Relaxed structures: In2AlGaP3As

Hydrostatic pressure was applied to In2AlGaP3As. The atoms and the lattice relaxed at each pressure.

In2AlGaP3As (Pmm2), at 1 GPa, relaxed in PBE:
{"group": "Pmm2", "cell": {"a": 4.069, "b": 8.115, "c": 5.773}, "sites": [["Al", "1c", 0.5, 0, 0.5119], ["As", "1a", 0, 0, 0.2727], ["Ga", "1d", 0.5, 0.5, 0.4965], ["In", "2g", 0, 0.2557, 0.9954], ["P", "1b", 0, 0.5, 0.2711], ["P", "2h", 0.5, 0.2527, 0.7285]]}

In2AlGaP3As (Pmm2), at 1 GPa, relaxed in r2SCAN:
{"group": "Pmm2", "cell": {"a": 4.033, "b": 8.045, "c": 5.728}, "sites": [["Al", "1c", 0.5, 0, 0.5106], ["As", "1a", 0, 0, 0.2716], ["Ga", "1d", 0.5, 0.5, 0.4971], ["In", "2g", 0, 0.2559, 0.9958], ["P", "1b", 0, 0.5, 0.2722], ["P", "2h", 0.5, 0.2531, 0.7285]]}

In2AlGaP3As (Pmm2), at 2 GPa, relaxed in PBE:
{"group": "Pmm2", "cell": {"a": 4.05, "b": 8.078, "c": 5.746}, "sites": [["Al", "1c", 0.5, 0, 0.512], ["As", "1a", 0, 0, 0.2727], ["Ga", "1d", 0.5, 0.5, 0.4964], ["In", "2g", 0, 0.2558, 0.9954], ["P", "1b", 0, 0.5, 0.2714], ["P", "2h", 0.5, 0.2528, 0.7284]]}

In2AlGaP3As (Pmm2), at 2 GPa, relaxed in r2SCAN:
{"group": "Pmm2", "cell": {"a": 4.017, "b": 8.012, "c": 5.705}, "sites": [["Al", "1c", 0.5, 0, 0.5107], ["As", "1a", 0, 0, 0.2716], ["Ga", "1d", 0.5, 0.5, 0.497], ["In", "2g", 0, 0.256, 0.9957], ["P", "1b", 0, 0.5, 0.2725], ["P", "2h", 0.5, 0.2532, 0.7284]]}

In2AlGaP3As (Pmm2), at 3 GPa, relaxed in PBE:
{"group": "Pmm2", "cell": {"a": 4.032, "b": 8.042, "c": 5.721}, "sites": [["Al", "1c", 0.5, 0, 0.512], ["As", "1a", 0, 0, 0.2728], ["Ga", "1d", 0.5, 0.5, 0.4963], ["In", "2g", 0, 0.2558, 0.9954], ["P", "1b", 0, 0.5, 0.2717], ["P", "2h", 0.5, 0.2529, 0.7282]]}

In2AlGaP3As (Pmm2), at 3 GPa, relaxed in r2SCAN:
{"group": "Pmm2", "cell": {"a": 4.001, "b": 7.981, "c": 5.683}, "sites": [["Al", "1c", 0.5, 0, 0.5108], ["As", "1a", 0, 0, 0.2717], ["Ga", "1d", 0.5, 0.5, 0.4969], ["In", "2g", 0, 0.256, 0.9957], ["P", "1b", 0, 0.5, 0.2727], ["P", "2h", 0.5, 0.2532, 0.7282]]}
